Crystal record: TiReAs2 (Pmc21)

TiReAs2 was modelled from TiMoAs2 (Pmc21) by replacing Mo by Re.

Method
We optimised the atoms and lattice with plane-wave PBEsol in GPAW, keeping the symmetry. For comparison we relaxed it with the machine-learned potential PET-OMat-S and r2SCAN (VASP).

Computing times, on virtual CPUs of a shared Intel Xeon server
Method | k-points | One run
PBEsol (GPAW) | 10×6×6 | 1.9 min on 4 CPUs
MS-B86bl (VASP) | 10×6×6 | not given
r2SCAN (VASP) | 10×6×6 | not given
PET-OMat-S | n/a | under 1 s on 1 CPU
PBEsol+DMFT (w2dynamics) | 10×6×6 | not given
One run is the wall time to compute the 8-atom cell from scratch, at fixed geometry with those k-points, plus any analysis of its bands, orbitals and charges, which differs between methods. DMFT's k-points and times are for primitive cells, which can have fewer atoms, and one run covers its bands and all the iterations of its loop.

The density of states is a broadened average over interpolated bands, and can be 20% or more from the value at the Fermi level itself.

Structure
data_TiReAs2
_symmetry_space_group_name_H-M 'Pmc21'
_symmetry_Int_Tables_number 26
_cell_length_a 3.334
_cell_length_b 6.387
_cell_length_c 5.947
_cell_angle_alpha 90
_cell_angle_beta 90
_cell_angle_gamma 90
loop_
_atom_site_label
_atom_site_fract_x
_atom_site_fract_y
_atom_site_fract_z
Ti1 0 0.0644 0.0041
As1 0 0.6794 0.1892
As2 0.5 0.1852 0.3055
Re1 0.5 0.5636 0.4832

Stability
At 0 K, PET-OMat-S finds no imaginary vibration in a supercell of 16 atoms.

Properties
Property | Method and value
Formation energy (eV/atom) | PBEsol gives −0.462, PET-OMat-S gives −0.410, r2SCAN gives −0.499
Volume per atom (Å³) | PBEsol gives 15.83, PET-OMat-S gives 16.40, r2SCAN gives 16.24
Bulk modulus (GPa) | PET-OMat-S gives 147
Density of states at E_F (states/eV per atom) | PBEsol gives 0.55, r2SCAN gives 0.49

It has no band gap in PBEsol, and the states at the Fermi level are mainly Re d and Ti d. The hybrid HSE06 in the program VASP has no result, as it failed a test of convergence. Dynamical mean-field theory (PBEsol+DMFT in w2dynamics; U = 3.7 eV and J = 0.57 eV on Ti d; a static U of 2 eV on As p) describes the paramagnet at 600 K. Such results depend on U and J, and some true Mott insulators stay metals. The paramagnet is a Fermi liquid. It has a mass enhancement of 1.1 and no large unscreened d moment.